Crystal record: K4SbVO6 (P3)

K4SbVO6 was modelled from K4SbTaO6 (P3; itself made from K2TeO3 by substitution) by replacing Ta by V.

The DFT code relaxed the cell in PBE, with the DFT code's soft PAW datasets, plane waves to 420 eV, Gaussian smearing of 0.02 eV. That geometry also served for the hybrid HSEsol. A copy was also relaxed with the machine-learned potential MACE-MPA-0 and r2SCAN.

Computing times, on virtual CPUs of a shared Intel Xeon (Granite Rapids) server
Method | k-points | One run
PBE | 5×5×4 | 56 s on 1 CPU
r2SCAN | 5×5×4 | 35 s on 1 CPU
HSEsol | 3×3×2 | 69 s on 2 CPUs
MACE-MPA-0 | n/a | under 1 s on 1 CPU
One run is the wall time to compute the 12-atom cell from scratch, at fixed geometry with those k-points, plus any analysis of its bands, orbitals and charges, which differs between methods.

A machine-learned potential finds that this structure, once disturbed, distorts and gains at least 229 meV per atom.

The crystal is trigonal (P3). Its primitive cell in POSCAR format:
K4SbVO6
1.0
0 3.0849 -5.3432
0 3.0849 5.3432
6.534 0 0
O K Sb V
6 4 1 1
Direct
0.3188 0.1029 0.8193
0.7842 0.6812 0.8193
0.8971 0.2158 0.8193
0.4749 0.4211 0.1982
0.5789 0.0538 0.1982
0.9462 0.5251 0.1982
0.3333 0.6667 0.9269
0.6667 0.3333 0.566
0.3333 0.6667 0.4269
0 0 0.4767
0 0 0.9691
0.6667 0.3333 0.0818

V has 3 O at 1.71 Å; Sb has 3 O at 2.00 Å.

Property | PBE | HSEsol | MACE-MPA-0 | r2SCAN
Band gap (eV) | 1.80 | 2.83 | n/a | 2.26
Formation energy (eV/atom) | −1.693 | n/a | n/a | −1.867
Volume per atom (Å³) | 17.95 | n/a | 17.53 | 16.88
Harmonic-mean electron mass (m_e) | 1.567 | n/a | n/a | 1.664
Highest TO phonon at Γ (cm⁻¹) | 832 | n/a | 805 | n/a

In PBE the gap is nearly direct; the valence edge is mainly O p; the conduction edge is mainly V d.

At 0 K, PBE finds it unstable, with imaginary vibration at the zone centre (down to 114i cm⁻¹).